Relaxed structures: TaMoSi3C5

In TaMoSi3C5, every Ta atom was replaced by V or Hf. Each began in the structure of TaMoSi3C5, and the atoms and the lattice relaxed within its symmetry.

TaMoSi3C5 (P3m1), relaxed in SCAN+rVV10 (VASP):
{"group": "P3m1", "cell": {"a": 3.137, "c": 13.483}, "sites": [["C", "1a", 0, 0, 0.5564], ["C", "1a", 0, 0, 0.9256], ["C", "1b", "1/3", "2/3", 0.1459], ["C", "1b", "1/3", "2/3", 0.7427], ["C", "1c", "2/3", "1/3", 0.3711], ["Mo", "1c", "2/3", "1/3", 0.2139], ["Si", "1a", 0, 0, 0.4132], ["Si", "1a", 0, 0, 0.7863], ["Si", "1b", "1/3", "2/3", 0.6002], ["Ta", "1b", "1/3", "2/3", 0.9947]]}

VMoSi3C5 (P3m1), unstable to distortion according to a learned potential, relaxed in PBEsol (VASP):
{"group": "P3m1", "cell": {"a": 3.088, "c": 13.254}, "sites": [["C", "1a", 0, 0, 0.5563], ["C", "1a", 0, 0, 0.9355], ["C", "1b", "1/3", "2/3", 0.1368], ["C", "1b", "1/3", "2/3", 0.7466], ["C", "1c", "2/3", "1/3", 0.3665], ["Mo", "1c", "2/3", "1/3", 0.2083], ["Si", "1a", 0, 0, 0.4114], ["Si", "1a", 0, 0, 0.7931], ["Si", "1b", "1/3", "2/3", 0.6021], ["V", "1b", "1/3", "2/3", 0.9934]]}

VMoSi3C5 (P3m1), unstable to distortion according to a learned potential, relaxed in SCAN+rVV10 (VASP):
{"group": "P3m1", "cell": {"a": 3.089, "c": 13.258}, "sites": [["C", "1a", 0, 0, 0.5568], ["C", "1a", 0, 0, 0.9344], ["C", "1b", "1/3", "2/3", 0.1364], ["C", "1b", "1/3", "2/3", 0.7465], ["C", "1c", "2/3", "1/3", 0.368], ["Mo", "1c", "2/3", "1/3", 0.2083], ["Si", "1a", 0, 0, 0.4122], ["Si", "1a", 0, 0, 0.7927], ["Si", "1b", "1/3", "2/3", 0.6021], ["V", "1b", "1/3", "2/3", 0.9925]]}

HfMoSi3C5 (P3m1), relaxed in PBEsol (VASP):
{"group": "P3m1", "cell": {"a": 3.183, "c": 13.489}, "sites": [["C", "1a", 0, 0, 0.5543], ["C", "1a", 0, 0, 0.9221], ["C", "1b", "1/3", "2/3", 0.1579], ["C", "1b", "1/3", "2/3", 0.7403], ["C", "1c", "2/3", "1/3", 0.3708], ["Hf", "1b", "1/3", "2/3", 0.9926], ["Mo", "1c", "2/3", "1/3", 0.2151], ["Si", "1a", 0, 0, 0.413], ["Si", "1a", 0, 0, 0.785], ["Si", "1b", "1/3", "2/3", 0.5989]]}

HfMoSi3C5 (P3m1), relaxed in SCAN+rVV10 (VASP):
{"group": "P3m1", "cell": {"a": 3.18, "c": 13.487}, "sites": [["C", "1a", 0, 0, 0.5549], ["C", "1a", 0, 0, 0.9218], ["C", "1b", "1/3", "2/3", 0.1565], ["C", "1b", "1/3", "2/3", 0.7403], ["C", "1c", "2/3", "1/3", 0.3718], ["Hf", "1b", "1/3", "2/3", 0.9914], ["Mo", "1c", "2/3", "1/3", 0.215], ["Si", "1a", 0, 0, 0.4138], ["Si", "1a", 0, 0, 0.7849], ["Si", "1b", "1/3", "2/3", 0.5993]]}

VMoSi3C5 (P3m1), held on the lattice of TaMoSi3C5, relaxed in r2SCAN (VASP):
{"group": "P3m1", "cell": {"a": 3.146, "c": 13.519}, "sites": [["C", "1a", 0, 0, 0.5564], ["C", "1a", 0, 0, 0.9352], ["C", "1b", "1/3", "2/3", 0.1377], ["C", "1b", "1/3", "2/3", 0.7468], ["C", "1c", "2/3", "1/3", 0.3669], ["Mo", "1c", "2/3", "1/3", 0.207], ["Si", "1a", 0, 0, 0.4115], ["Si", "1a", 0, 0, 0.793], ["Si", "1b", "1/3", "2/3", 0.6021], ["V", "1b", "1/3", "2/3", 0.9933]]}

VMoSi3C5 (P3m1), held on the lattice of TaMoSi3C5, relaxed in PBEsol (VASP):
{"group": "P3m1", "cell": {"a": 3.137, "c": 13.496}, "sites": [["C", "1a", 0, 0, 0.5561], ["C", "1a", 0, 0, 0.9361], ["C", "1b", "1/3", "2/3", 0.1377], ["C", "1b", "1/3", "2/3", 0.7469], ["C", "1c", "2/3", "1/3", 0.3656], ["Mo", "1c", "2/3", "1/3", 0.2074], ["Si", "1a", 0, 0, 0.411], ["Si", "1a", 0, 0, 0.7935], ["Si", "1b", "1/3", "2/3", 0.602], ["V", "1b", "1/3", "2/3", 0.9939]]}

VMoSi3C5 (P3m1), held on the lattice of TaMoSi3C5, relaxed in SCAN+rVV10 (VASP):
{"group": "P3m1", "cell": {"a": 3.137, "c": 13.481}, "sites": [["C", "1a", 0, 0, 0.5568], ["C", "1a", 0, 0, 0.935], ["C", "1b", "1/3", "2/3", 0.1371], ["C", "1b", "1/3", "2/3", 0.7468], ["C", "1c", "2/3", "1/3", 0.3672], ["Mo", "1c", "2/3", "1/3", 0.2072], ["Si", "1a", 0, 0, 0.4119], ["Si", "1a", 0, 0, 0.7931], ["Si", "1b", "1/3", "2/3", 0.6022], ["V", "1b", "1/3", "2/3", 0.9927]]}
